Relaxed structures: Ca3MgIn12

One point defect at a time was put into Ca3MgIn12: In vacancy (site 3 of 5); In vacancy (site 5 of 5). The perfect cell has 32 atoms. Its lattice was held, and the atoms relaxed.

A neutral In vacancy (site 3 of 5) in Ca3MgIn12 (P4/mmm), 32-atom cell, relaxed in r2SCAN:
{"group": "I4mm", "cell": {"a": 6.667, "c": 36.535}, "sites": [["Ca", "4b", 0, 0.5, 0.128], ["Ca", "4b", 0, 0.5, 0.3721], ["Ca", "4b", 0, 0.5, 0.4998], ["In", "2a", 0, 0, 0.2534], ["In", "2a", 0, 0, 0.3681], ["In", "2a", 0, 0, 0.5091], ["In", "2a", 0, 0, 0.6228], ["In", "2a", 0, 0, 0.7454], ["In", "2a", 0, 0, 0.8792], ["In", "2a", 0, 0, 0.9938], ["In", "8c", 0.2343, 0.2343, 0.0641], ["In", "8c", 0.238, 0.238, 0.4364], ["In", "8c", 0.2408, 0.2408, 0.8082], ["In", "8c", 0.2408, 0.2408, 0.1917], ["Mg", "4b", 0, 0.5, 0.2505]]}

A neutral In vacancy (site 3 of 5) in Ca3MgIn12 (P4/mmm), 32-atom cell, relaxed in PBEsol:
{"group": "I4mm", "cell": {"a": 6.609, "c": 36.147}, "sites": [["Ca", "4b", 0, 0.5, 0.1275], ["Ca", "4b", 0, 0.5, 0.3725], ["Ca", "4b", 0, 0.5, 0.5], ["In", "2a", 0, 0, 0.2532], ["In", "2a", 0, 0, 0.3689], ["In", "2a", 0, 0, 0.5076], ["In", "2a", 0, 0, 0.6237], ["In", "2a", 0, 0, 0.7456], ["In", "2a", 0, 0, 0.8783], ["In", "2a", 0, 0, 0.9951], ["In", "8c", 0.2363, 0.2363, 0.0641], ["In", "8c", 0.2398, 0.2398, 0.4367], ["In", "8c", 0.2413, 0.2413, 0.1907], ["In", "8c", 0.2417, 0.2417, 0.8088], ["Mg", "4b", 0, 0.5, 0.2503]]}

A neutral In vacancy (site 5 of 5) in Ca3MgIn12 (P4/mmm), 32-atom cell, relaxed in r2SCAN:
31
Lattice="-4.7144 4.7144 0 -4.7144 -4.7144 0 0 4.7144 18.2677" pbc="T T T"
Ca -4.714 0 0.031
In -7.064 2.357 0.029
In -2.365 2.357 0.029
Ca -4.714 4.714 0.031
In -4.714 -2.357 2.386
In -7.072 0 2.363
In -2.357 0 2.363
In -4.714 2.357 2.427
In -7.053 2.357 4.703
In -2.376 2.357 4.703
Ca -4.714 -0.068 4.761
Ca -4.714 4.783 4.761
In -7.072 0 7.03
In -2.357 0 7.03
In -4.714 2.357 7.016
In -7.251 2.357 8.975
In -2.178 2.357 8.975
Mg -4.714 -0.055 9.061
Mg -4.714 4.769 9.061
In -4.714 2.357 11.131
In -7.072 4.714 11.24
In -2.357 4.714 11.24
In -4.714 7.072 11.272
Ca -4.714 0.024 13.571
In -7.083 2.357 13.611
In -2.346 2.357 13.611
Ca -4.714 4.691 13.571
In -7.072 4.714 15.934
In -2.357 4.714 15.934
In -4.714 7.072 15.946
In -4.714 2.357 15.968

A neutral In vacancy (site 5 of 5) in Ca3MgIn12 (P4/mmm), 32-atom cell, relaxed in PBEsol:
31
Lattice="-4.6734 4.6734 0 -4.6734 -4.6734 0 0 4.6734 18.0734" pbc="T T T"
Ca -4.673 0.003 0.031
In -7.004 2.337 0.027
In -2.342 2.337 0.027
Ca -4.673 4.671 0.031
In -4.673 -2.337 2.348
In -7.01 0 2.338
In -2.337 0 2.338
In -4.673 2.337 2.392
In -6.994 2.337 4.649
In -2.353 2.337 4.649
Ca -4.673 -0.07 4.697
Ca -4.673 4.744 4.697
In -7.01 0 6.931
In -2.337 0 6.931
In -4.673 2.337 6.92
In -7.178 2.337 8.888
In -2.169 2.337 8.888
Mg -4.673 -0.057 8.954
Mg -4.673 4.73 8.954
In -4.673 2.337 11.033
In -7.01 4.673 11.133
In -2.337 4.673 11.133
In -4.673 7.01 11.174
Ca -4.673 0.022 13.441
Ca -4.673 4.651 13.441
In -7.018 2.337 13.475
In -2.329 2.337 13.475
In -4.673 2.337 15.802
In -7.01 4.673 15.77
In -2.337 4.673 15.77
In -4.673 7.01 15.78
